Computed properties of Pt2IrAl3 (P-4m2)

Pt2IrAl3 was modelled from Pt2AgAl3 (P-4m2; itself made from PtAl2 by substitution) by replacing Ag by Ir.

Method
PBEsol: plane-wave DFT, gave the structure
PET-OMat-S: machine-learned potential, relaxed for itself

Computing times, on virtual CPUs of a shared Intel Xeon (Granite Rapids) server
Method | k-points | One run
PBEsol | 10×10×7 | 66 s on 1 CPU
r2SCAN | 10×10×7 | 1.9 min on 1 CPU
PET-OMat-S | n/a | under 1 s on 1 CPU
One run is the wall time to compute the 6-atom cell from scratch, at fixed geometry with those k-points, plus any analysis of its bands, orbitals and charges, which differs between methods.

The plasma energy is the unscreened one, from the bands' slopes on the Fermi surface, which was sampled on a fine grid of its own, and not on the k-mesh. It is not the plasmon's energy, which is shifted by transitions between bands. Among metals that have been measured, Drude fits to optical data mostly come within 10% of such values for simple and noble metals. They are up to about 40% lower for transition metals and their compounds, and lower still for strongly correlated ones. The mean over directions is a root mean square. Spin-orbit coupling can matter with Ir and Pt: in tests on metals with 5d elements, it lowered the plasma energy by 5% typically and 17% at most. The resistivity is only the part that phonons cause in a perfect, ordered crystal, by the Boltzmann equation with harmonic phonons and no thermal expansion. In tests, half of 39 compounds measured 1.2 to 2 times PBEsol's, in part from their defects. A third measured more, carbides often several times as much, and a few somewhat less. Spin-orbit coupling is left out, and can matter with Ir or Pt: in tests with Ta, W, Re, Ir and Pt, leaving it out put the resistivity 4 to 36% low. The mean over directions is the inverse of the mean conductivity, and is near a polycrystal's value.

Structure
data_Pt2IrAl3
_symmetry_space_group_name_H-M 'P-4m2'
_symmetry_Int_Tables_number 115
_cell_length_a 3.983
_cell_length_b 3.983
_cell_length_c 6.405
_cell_angle_alpha 90
_cell_angle_beta 90
_cell_angle_gamma 90
loop_
_atom_site_label
_atom_site_fract_x
_atom_site_fract_y
_atom_site_fract_z
Al1 0.5 0.5 0.5
Al2 0 0 0.5
Al3 0 0 0
Ir1 0.5 0.5 0
Pt1 0 0.5 0.2616

Properties
Method | Formation energy (eV/atom) | Volume per atom (Å³) | Resistivity from phonons at 300 K (mean over directions), in μΩ cm | Drude plasma energy (mean over directions), in eV
PBEsol | −0.543 | 16.94 | 26.9 | 4.36
PET-OMat-S | −0.602 | 17.33 | n/a | n/a

It has no band gap in PBEsol, and the states at the Fermi level are mainly Ir d and Pt d.

Stability
At 0 K, PBEsol finds no imaginary vibration in a supercell of 108 atoms.